Crystal record: NaLiSn4Cl10 (I422)

NaLiSn4Cl10 was derived from KLiSn4I10 (I422; itself made from KSn2I5 by substitution) by replacing I by Cl, then replacing K by Na.

Method
We optimised the atoms and lattice with plane-wave r2SCAN in VASP, keeping the symmetry. We then ran the hybrid HSE06@PBE (GPAW) on the result. For comparison we relaxed it with PBEsol (GPAW) and the machine-learned potential MACE-MPA-0.

Computing times, on virtual CPUs of a shared Intel Xeon server
Method | k-points | One run
r2SCAN (VASP) | 4×4×4 | not given
PBEsol (GPAW) | 4×4×4 | 3 min on 4 CPUs
r2SCAN+rVV10 (VASP) | 4×4×4 | not given
HSE06@PBE (GPAW) | 3×3×3 | 6.9 min on 6 CPUs
MACE-MPA-0 | n/a | under 1 s on 1 CPU
One run is the wall time to compute the 16-atom cell from scratch, at fixed geometry with those k-points, plus any analysis of its bands, orbitals and charges, which differs between methods.

A machine-learned potential finds that this structure, once disturbed, distorts and gains at least 46 meV per atom.

Structure
Tetragonal, I422 (No. 97), with a = 7.893 Å, c = 13.522 Å
Li 2b (0, 0, 1/2)
Na 2a (0, 0, 0)
Sn 8j (0.171, 0.329, 1/4)
Cl 4e (0, 0, 0.2100), 16k (0.353, 0.197, 0.1105)

Li has 8 Cl at 3.05 Å; Sn has 4 Cl at 2.59 to 2.98 Å.

Properties
Band gap (eV): r2SCAN gives 3.14, HSE06@PBE gives 3.63, PBEsol gives 2.61
Formation energy (eV/atom): r2SCAN gives −1.288, PBEsol gives −1.208, MACE-MPA-0 gives −1.250
Volume per atom (Å³): r2SCAN gives 26.32, PBEsol gives 24.55, MACE-MPA-0 gives 28.30
Harmonic-mean electron mass (m_e): r2SCAN gives 0.641, PBEsol gives 0.518

In r2SCAN the gap is indirect; the valence edge is mainly Cl p and Sn s; the conduction edge is mainly Sn p.

Stability
At 0 K, MACE-MPA-0 finds it unstable, with imaginary vibration at the zone centre (down to 161i cm⁻¹).